Relaxed structures: AuAg12In2Sn

One point defect at a time was put into AuAg12In2Sn: Ag vacancy (site 8 of 8); Au interstitial. The perfect cell has 32 atoms. Its lattice was held, and the atoms relaxed.

AuAg12In2Sn (P4mm), relaxed in r2SCAN:
{"group": "P4mm", "cell": {"a": 4.2, "c": 16.515}, "sites": [["Ag", "1b", 0.5, 0.5, 0.252], ["Ag", "1b", 0.5, 0.5, 0.5011], ["Ag", "1b", 0.5, 0.5, 0.7478], ["Ag", "1b", 0.5, 0.5, 0.999], ["Ag", "2c", 0, 0.5, 0.1246], ["Ag", "2c", 0, 0.5, 0.3805], ["Ag", "2c", 0, 0.5, 0.6221], ["Ag", "2c", 0, 0.5, 0.8728], ["Au", "1a", 0, 0, 0.5017], ["In", "1a", 0, 0, 0.7461], ["In", "1a", 0, 0, 0.9986], ["Sn", "1a", 0, 0, 0.2538]]}

AuAg12In2Sn (P4mm), relaxed in PBEsol:
{"group": "P4mm", "cell": {"a": 4.15, "c": 16.338}, "sites": [["Ag", "1b", 0.5, 0.5, 0.252], ["Ag", "1b", 0.5, 0.5, 0.501], ["Ag", "1b", 0.5, 0.5, 0.7479], ["Ag", "1b", 0.5, 0.5, 0.999], ["Ag", "2c", 0, 0.5, 0.1248], ["Ag", "2c", 0, 0.5, 0.3803], ["Ag", "2c", 0, 0.5, 0.622], ["Ag", "2c", 0, 0.5, 0.8729], ["Au", "1a", 0, 0, 0.5015], ["In", "1a", 0, 0, 0.7459], ["In", "1a", 0, 0, 0.9988], ["Sn", "1a", 0, 0, 0.254]]}

A neutral Ag vacancy (site 8 of 8) in AuAg12In2Sn (P4mm), 32-atom cell, relaxed in r2SCAN:
{"group": "I4mm", "cell": {"a": 5.94, "c": 33.031}, "sites": [["Ag", "2a", 0, 0, 0.0002], ["Ag", "2a", 0, 0, 0.1258], ["Ag", "2a", 0, 0, 0.2504], ["Ag", "2a", 0, 0, 0.499], ["Ag", "2a", 0, 0, 0.6263], ["Ag", "2a", 0, 0, 0.7502], ["Ag", "2a", 0, 0, 0.8741], ["Ag", "8c", 0.2478, 0.2478, 0.3111], ["Ag", "8c", 0.2482, 0.2482, 0.4362], ["Ag", "8c", 0.2494, 0.2494, 0.5631], ["Ag", "8c", 0.2497, 0.2497, 0.1895], ["Au", "4b", 0, 0.5, 0.2504], ["In", "4b", 0, 0.5, 0.1271], ["In", "4b", 0, 0.5, 0.4996], ["Sn", "4b", 0, 0.5, 0.373]]}

A neutral Ag vacancy (site 8 of 8) in AuAg12In2Sn (P4mm), 32-atom cell, relaxed in PBEsol:
{"group": "I4mm", "cell": {"a": 5.868, "c": 32.676}, "sites": [["Ag", "2a", 0, 0, 0.0001], ["Ag", "2a", 0, 0, 0.1258], ["Ag", "2a", 0, 0, 0.2505], ["Ag", "2a", 0, 0, 0.499], ["Ag", "2a", 0, 0, 0.6263], ["Ag", "2a", 0, 0, 0.7502], ["Ag", "2a", 0, 0, 0.8741], ["Ag", "8c", 0.248, 0.248, 0.3112], ["Ag", "8c", 0.2483, 0.2483, 0.4361], ["Ag", "8c", 0.2494, 0.2494, 0.5631], ["Ag", "8c", 0.2497, 0.2497, 0.1896], ["Au", "4b", 0, 0.5, 0.2504], ["In", "4b", 0, 0.5, 0.1272], ["In", "4b", 0, 0.5, 0.4996], ["Sn", "4b", 0, 0.5, 0.373]]}

A neutral Au interstitial in AuAg12In2Sn (P4mm), 32-atom cell, relaxed in r2SCAN:
33
Lattice="-4.2002 4.2002 0 -4.2002 -4.2002 0 0 -4.2002 16.5154" pbc="T T T"
In -3.964 -0.127 0.187
In -8.164 0.148 0.187
Ag -5.738 -2.09 0.941
Ag -4.047 2.111 2.152
Ag -1.872 -0.167 2.289
Ag -6.072 0.188 2.289
Ag -3.754 -2.09 2.562
Ag -6.172 -2.09 4.12
In -4.048 -4.266 4.313
In -4.048 0.087 4.313
Ag -1.866 -2.09 4.479
Ag -4.209 -2.09 6.175
Ag -6.247 -0.062 6.274
Ag -2.047 0.083 6.274
Ag -4.078 2.111 6.381
Ag -2.192 -2.09 8.064
Au -4.225 -4.132 8.181
Au -4.225 -0.047 8.181
Ag -6.275 -2.09 8.301
Ag -4.411 -6.29 9.951
Ag -6.406 -4.283 10.096
Ag -2.206 -4.097 10.096
Ag -4.248 -2.09 10.23
Ag -6.652 -2.09 11.803
Sn -4.417 -4.343 12.125
Sn -4.417 0.164 12.125
Ag -2.287 -2.09 12.343
Ag -4.801 -2.09 13.602
Ag -2.391 -4.4 14.236
Ag -6.592 -3.979 14.236
Ag -4.545 -6.29 14.576
Au -3.091 -2.09 15.457
Ag -5.991 -2.09 16.423

A neutral Au interstitial in AuAg12In2Sn (P4mm), 32-atom cell, relaxed in PBEsol:
33
Lattice="-4.1495 4.1495 0 -4.1495 -4.1495 0 0 -4.1495 16.338" pbc="T T T"
In -3.942 -0.125 0.171
In -8.091 0.145 0.171
Ag -5.683 -2.064 0.947
Ag -4.012 2.085 2.118
Ag -1.865 -0.168 2.266
Ag -6.015 0.189 2.266
Ag -3.722 -2.064 2.541
Ag -6.112 -2.064 4.074
In -4.011 -4.215 4.268
In -4.011 0.086 4.268
Ag -1.85 -2.064 4.432
Ag -4.163 -2.064 6.109
Ag -6.177 -0.062 6.207
Ag -2.028 0.083 6.207
Ag -4.032 2.085 6.312
Ag -2.162 -2.064 7.98
Au -4.175 -4.081 8.096
Au -4.175 -0.048 8.096
Ag -6.202 -2.064 8.215
Ag -4.352 -6.214 9.851
Ag -6.323 -4.229 9.993
Ag -2.174 -4.049 9.993
Ag -4.192 -2.064 10.124
Ag -6.562 -2.064 11.686
Sn -4.347 -4.29 11.994
Sn -4.347 0.161 11.994
Ag -2.243 -2.064 12.21
Ag -4.72 -2.064 13.454
Ag -2.339 -4.347 14.082
Ag -6.489 -3.931 14.082
Ag -4.468 -6.214 14.406
Au -3.025 -2.064 15.281
Ag -5.931 -2.064 16.244
